Relaxed structures: Pd3Ni4Ge4

In Pd3Ni4Ge4, one Ge atom in 12 (9-fold site) was replaced by Al, Si or Sb. All runs used one cell of 33 atoms, in which the atoms and the lattice relaxed.

Pd3Ni4Ge4 (Imm2), relaxed in r2SCAN:
{"group": "Imm2", "cell": {"a": 3.805, "b": 10.84, "c": 7.158}, "sites": [["Ge", "2a", 0, 0, 0.3238], ["Ge", "2b", 0, 0.5, 0.4374], ["Ge", "4d", 0, 0.2408, 0.6342], ["Ni", "4d", 0, 0.1221, 0.0531], ["Ni", "4d", 0, 0.3002, 0.3151], ["Pd", "2a", 0, 0, 0.696], ["Pd", "4d", 0, 0.3653, 0.9362]]}

Pd3Ni4Ge4 (Imm2), relaxed in PBEsol:
{"group": "Imm2", "cell": {"a": 3.817, "b": 10.709, "c": 7.11}, "sites": [["Ge", "2a", 0, 0, 0.3233], ["Ge", "2b", 0, 0.5, 0.4381], ["Ge", "4d", 0, 0.2413, 0.6353], ["Ni", "4d", 0, 0.1227, 0.0491], ["Ni", "4d", 0, 0.2977, 0.315], ["Pd", "2a", 0, 0, 0.6965], ["Pd", "4d", 0, 0.3662, 0.9387]]}

Pd3Ni4Ge4 (Imm2), relaxed in HSE06:
{"group": "Imm2", "cell": {"a": 3.749, "b": 11.054, "c": 7.083}, "sites": [["Ge", "2a", 0, 0, 0.3274], ["Ge", "2b", 0, 0.5, 0.4479], ["Ge", "4d", 0, 0.2364, 0.6289], ["Ni", "4d", 0, 0.1234, 0.0615], ["Ni", "4d", 0, 0.3065, 0.3138], ["Pd", "2a", 0, 0, 0.6981], ["Pd", "4d", 0, 0.3642, 0.9263]]}

Al substituting for Ge (9-fold site) in Pd3Ni4Ge4 (Imm2), 1 in 12, relaxed in r2SCAN:
33
Lattice="0 -0.0041 7.1707 -5.76 -5.3446 3.5883 5.76 -5.3405 -3.5824" pbc="T T T"
Pd 3.992 -6.745 -0.454
Pd 3.747 -3.894 -0.36
Ni 0 -9.333 0.19
Ni 0 -1.241 0.449
Ge 1.979 -7.934 1.011
Ge 1.851 -2.731 0.963
Pd -1.918 -5.35 1.405
Pd 1.918 -5.35 1.405
Ni 0 -7.707 2.239
Ge 0 -10.429 2.302
Ni 0 -3.333 2.262
Ge 0 -5.488 3.138
Ge -3.844 -5.281 3.087
Ge 3.844 -5.281 3.087
Ni -1.95 -6.662 3.869
Ni 1.95 -6.662 3.869
Ni -1.915 -4.073 4.009
Ni 1.915 -4.073 4.009
Ge 0 -2.649 4.538
Al 0 -8.115 4.613
Pd 0 -10.667 4.98
Ni -1.868 -2.115 5.843
Ni 1.868 -2.115 5.843
Ni -2.015 -8.407 5.879
Ni 2.015 -8.407 5.879
Ge -1.934 -5.484 5.902
Ge 1.934 -5.484 5.902
Pd -3.992 -6.749 6.716
Pd 0 -3.946 6.69
Pd 0 -6.787 6.807
Pd -3.747 -3.898 6.811
Ge -1.851 -2.735 8.134
Ge -1.979 -7.938 8.182

Al substituting for Ge (9-fold site) in Pd3Ni4Ge4 (Imm2), 1 in 12, relaxed in PBEsol:
33
Lattice="0 0.0022 7.1256 -5.7736 -5.2849 3.5611 5.7736 -5.2871 -3.5645" pbc="T T T"
Pd 3.997 -6.673 -0.443
Pd 3.76 -3.87 -0.335
Ni 0 -9.231 0.159
Ni 0 -1.236 0.413
Ge 1.977 -7.857 1.015
Ge 1.863 -2.695 0.959
Pd -1.922 -5.286 1.39
Pd 1.922 -5.286 1.39
Ni 0 -7.652 2.231
Ni 0 -3.274 2.236
Ge 0 -10.326 2.272
Ge 0 -5.422 3.111
Ge -3.854 -5.221 3.058
Ge 3.854 -5.221 3.058
Ni -1.951 -6.592 3.814
Ni 1.951 -6.592 3.814
Ni -1.925 -4.018 3.945
Ni 1.925 -4.018 3.945
Ge 0 -2.627 4.508
Al 0 -8.016 4.601
Pd 0 -0.004 4.94
Ni -2.015 -8.275 5.839
Ni 2.015 -8.275 5.839
Ni -1.877 -2.111 5.801
Ni 1.877 -2.111 5.801
Ge -1.938 -5.418 5.854
Ge 1.938 -5.418 5.854
Pd -3.997 -6.671 6.683
Pd 0 -3.9 6.658
Pd 0 -6.69 6.798
Pd -3.76 -3.867 6.79
Ge -1.977 -7.855 8.14
Ge -1.863 -2.692 8.084

Al substituting for Ge (9-fold site) in Pd3Ni4Ge4 (Imm2), 1 in 12, relaxed in HSE06:
33
Lattice="0 -0.0115 7.0464 -5.6187 -5.5595 3.5315 5.6187 -5.548 -3.5149" pbc="T T T"
Pd 3.793 -7.051 -0.532
Pd 3.724 -3.997 -0.531
Ni 0 -9.713 0.401
Ni 0 -1.351 0.482
Ge 1.887 -8.155 0.889
Ge 1.843 -2.938 0.901
Pd -1.866 -5.564 1.409
Pd 1.866 -5.564 1.409
Ni 0 -7.705 2.185
Ni 0 -3.479 2.231
Ge 0 -11.025 2.331
Ge 0 -5.616 3.219
Ge -3.744 -5.544 3.18
Ge 3.744 -5.544 3.18
Ni -1.892 -6.934 3.985
Ni 1.892 -6.934 3.985
Ni -1.846 -4.202 4.022
Ni 1.846 -4.202 4.022
Al 0 -8.558 4.428
Ge 0 -2.624 4.431
Pd 0 -11.103 4.938
Ni -1.94 -8.989 5.749
Ni 1.94 -8.989 5.749
Ni -1.868 -2.128 5.736
Ni 1.868 -2.128 5.736
Ge -1.881 -5.595 5.865
Ge 1.881 -5.595 5.865
Pd -3.793 -7.063 6.514
Pd 0 -7.112 6.46
Pd 0 -4.059 6.507
Pd -3.724 -4.009 6.516
Ge -1.887 -8.167 7.936
Ge -1.843 -2.95 7.947

Si substituting for Ge (9-fold site) in Pd3Ni4Ge4 (Imm2), 1 in 12, relaxed in r2SCAN:
33
Lattice="0 -0.0002 7.1342 -5.6929 -5.4177 3.5674 5.6929 -5.4175 -3.5668" pbc="T T T"
Pd 3.859 -3.944 -0.453
Pd 3.769 -6.877 -0.44
Ni 0 -1.335 0.338
Ni 0 -9.525 0.392
Ge 1.867 -8.026 0.933
Ge 1.916 -2.81 0.97
Pd -1.883 -5.425 1.4
Pd 1.883 -5.425 1.4
Ni 0 -7.561 2.271
Ni 0 -3.222 2.26
Ge 0 -0.057 2.299
Ge -3.782 -5.437 3.126
Ge 0 -5.395 3.141
Ge 3.782 -5.437 3.126
Ni -1.909 -4.089 3.935
Ni 1.909 -4.089 3.935
Ni -1.839 -6.758 3.997
Ni 1.839 -6.758 3.997
Si 0 -8.246 4.498
Ge 0 -2.585 4.547
Pd 0 -10.772 4.965
Ni -1.855 -8.697 5.786
Ni 1.855 -8.697 5.787
Ni -1.931 -2.185 5.822
Ni 1.931 -2.185 5.822
Ge -1.914 -5.374 5.888
Ge 1.914 -5.374 5.888
Pd 0 -6.891 6.567
Pd -3.769 -6.877 6.694
Pd 0 -3.952 6.697
Pd -3.859 -3.944 6.682
Ge -1.867 -8.027 8.067
Ge -1.916 -2.81 8.105

Si substituting for Ge (9-fold site) in Pd3Ni4Ge4 (Imm2), 1 in 12, relaxed in PBEsol:
33
Lattice="0 0.0048 7.0868 -5.7132 -5.3493 3.5398 5.7132 -5.3541 -3.547" pbc="T T T"
Pd 3.772 -6.783 -0.423
Pd 3.879 -3.908 -0.438
Ni 0 -1.327 0.301
Ni 0 -9.404 0.366
Ge 1.872 -7.935 0.929
Ge 1.927 -2.775 0.973
Pd -1.892 -5.361 1.392
Pd 1.892 -5.361 1.392
Ni 0 -7.476 2.245
Ni 0 -3.137 2.244
Ge 0 -0.073 2.281
Ge -3.796 -5.373 3.106
Ge 3.796 -5.373 3.106
Ge 0 -5.319 3.122
Ni -1.857 -6.673 3.938
Ni 1.857 -6.673 3.938
Ni -1.913 -4.027 3.87
Ni 1.913 -4.027 3.87
Si 0 -8.133 4.465
Ge 0 -2.553 4.527
Pd 0 -10.645 4.929
Ni -1.857 -8.567 5.743
Ni 1.857 -8.567 5.743
Ge -1.919 -5.293 5.84
Ge 1.919 -5.293 5.84
Ni -1.938 -2.19 5.781
Ni 1.938 -2.19 5.781
Pd 0 -6.791 6.536
Pd -3.879 -3.903 6.649
Pd -3.772 -6.778 6.664
Pd 0 -3.911 6.679
Ge -1.872 -7.93 8.016
Ge -1.927 -2.77 8.06

Si substituting for Ge (9-fold site) in Pd3Ni4Ge4 (Imm2), 1 in 12, relaxed in HSE06:
33
Lattice="0 -0.0014 7.0588 -5.6044 -5.532 3.5305 5.6044 -5.5305 -3.5282" pbc="T T T"
Pd 3.719 -7.038 -0.508
Pd 3.787 -4.012 -0.509
Ni 0 -9.702 0.444
Ni 0 -1.373 0.407
Ge 1.841 -8.145 0.892
Ge 1.881 -2.917 0.916
Pd -1.855 -5.535 1.399
Pd 1.855 -5.535 1.399
Ni 0 -7.667 2.249
Ni 0 -3.375 2.224
Ge 0 -0.038 2.302
Ge -3.725 -5.542 3.166
Ge 0 -5.514 3.179
Ge 3.725 -5.542 3.166
Ni -1.81 -6.92 4.004
Ni 1.81 -6.92 4.004
Ni -1.881 -4.161 3.962
Ni 1.881 -4.161 3.962
Si 0 -8.466 4.428
Ge 0 -2.599 4.455
Pd 0 -11.015 4.923
Ni -1.827 -8.939 5.718
Ni 1.827 -8.939 5.718
Ni -1.898 -2.147 5.75
Ni 1.898 -2.147 5.75
Ge -1.886 -5.506 5.849
Ge 1.886 -5.506 5.849
Pd 0 -7.051 6.449
Pd -3.787 -4.013 6.55
Pd 0 -4.024 6.541
Pd -3.719 -7.04 6.55
Ge -1.841 -8.147 7.951
Ge -1.881 -2.919 7.975

Sb substituting for Ge (9-fold site) in Pd3Ni4Ge4 (Imm2), 1 in 12, relaxed in r2SCAN:
33
Lattice="0 -0.0084 7.2039 -5.7616 -5.4319 3.608 5.7616 -5.4235 -3.5959" pbc="T T T"
Ni 2.048 -8.669 -1.261
Pd 3.888 -6.873 -0.472
Pd 3.773 -3.981 -0.466
Ni 0 -9.51 0.346
Ni 0 -1.31 0.394
Ge 1.881 -2.803 0.942
Ge 1.958 -8.035 1.008
Pd -1.939 -5.415 1.423
Pd 1.939 -5.415 1.423
Ge 0 -10.795 2.323
Ni 0 -7.624 2.256
Ni 0 -3.28 2.254
Ge 0 -5.444 3.118
Ge -3.853 -5.419 3.153
Ge 3.853 -5.419 3.153
Ni -1.99 -6.742 3.945
Ni 1.99 -6.742 3.945
Ni -1.894 -4.117 4.008
Ni 1.894 -4.117 4.008
Ge 0 -2.661 4.545
Sb 0 -8.256 4.659
Pd 0 -0.107 5.008
Ni -2.048 -8.677 5.942
Ge -1.911 -5.481 5.937
Ge 1.911 -5.481 5.937
Ni -1.885 -2.164 5.861
Ni 1.885 -2.164 5.861
Pd -3.888 -6.882 6.732
Pd -3.773 -3.989 6.738
Pd 0 -3.982 6.716
Pd 0 -6.844 6.895
Ge -1.881 -2.811 8.146
Ge -1.958 -8.043 8.212

Sb substituting for Ge (9-fold site) in Pd3Ni4Ge4 (Imm2), 1 in 12, relaxed in PBEsol:
33
Lattice="0 -0.007 7.1608 -5.7907 -5.3439 3.5855 5.7907 -5.3369 -3.5753" pbc="T T T"
Ni 2.087 -8.439 -1.253
Pd 3.985 -6.741 -0.473
Pd 3.738 -3.924 -0.41
Ni 0 -9.337 0.216
Ni 0 -1.264 0.413
Ge 1.865 -2.736 0.933
Ge 1.991 -7.908 1.026
Pd -1.96 -5.323 1.42
Pd 1.96 -5.323 1.42
Ni 0 -3.272 2.228
Ge 0 -10.488 2.292
Ni 0 -7.679 2.252
Ge 0 -5.421 3.08
Ge -3.866 -5.306 3.133
Ge 3.866 -5.306 3.133
Ni -1.973 -6.652 3.86
Ni 1.973 -6.652 3.86
Ni -1.916 -4.057 3.975
Ni 1.916 -4.057 3.975
Ge 0 -2.653 4.506
Sb 0 -8.126 4.685
Pd 0 -0.116 4.989
Ni -1.874 -2.124 5.817
Ni 1.874 -2.124 5.817
Ni -2.087 -8.446 5.908
Ge -1.926 -5.448 5.898
Ge 1.926 -5.448 5.898
Pd -3.985 -6.748 6.688
Pd 0 -3.93 6.666
Pd -3.738 -3.931 6.751
Pd 0 -6.714 6.936
Ge -1.865 -2.743 8.094
Ge -1.991 -7.915 8.187

Sb substituting for Ge (9-fold site) in Pd3Ni4Ge4 (Imm2), 1 in 12, relaxed in HSE06:
33
Lattice="0 -0.0123 7.1432 -5.6841 -5.5206 3.5805 5.6841 -5.5084 -3.5627" pbc="T T T"
Pd 3.829 -6.991 -0.516
Pd 3.726 -4.043 -0.517
Ni 0 -9.654 0.408
Ni 0 -1.348 0.429
Ge 1.857 -2.891 0.907
Ge 1.934 -8.13 0.975
Pd -1.91 -5.508 1.425
Pd 1.91 -5.508 1.425
Ni 0 -7.675 2.236
Ni 0 -3.38 2.23
Ge 0 -10.987 2.328
Ge -3.802 -5.509 3.189
Ge 0 -5.525 3.155
Ge 3.802 -5.509 3.189
Ni -1.975 -6.866 3.966
Ni 1.975 -6.866 3.966
Ni -1.868 -4.176 4.02
Ni 1.868 -4.176 4.02
Ge 0 -2.655 4.481
Sb 0 -8.41 4.583
Pd 0 -0.075 4.977
Ni -1.856 -2.152 5.806
Ni 1.856 -2.152 5.806
Ni -2.009 -8.877 5.883
Ni 2.009 -8.877 5.883
Ge -1.88 -5.568 5.908
Ge 1.88 -5.568 5.908
Pd -3.829 -7.004 6.627
Pd -3.726 -4.055 6.626
Pd 0 -4.047 6.612
Pd 0 -6.972 6.789
Ge -1.934 -8.143 8.118
Ge -1.857 -2.903 8.05
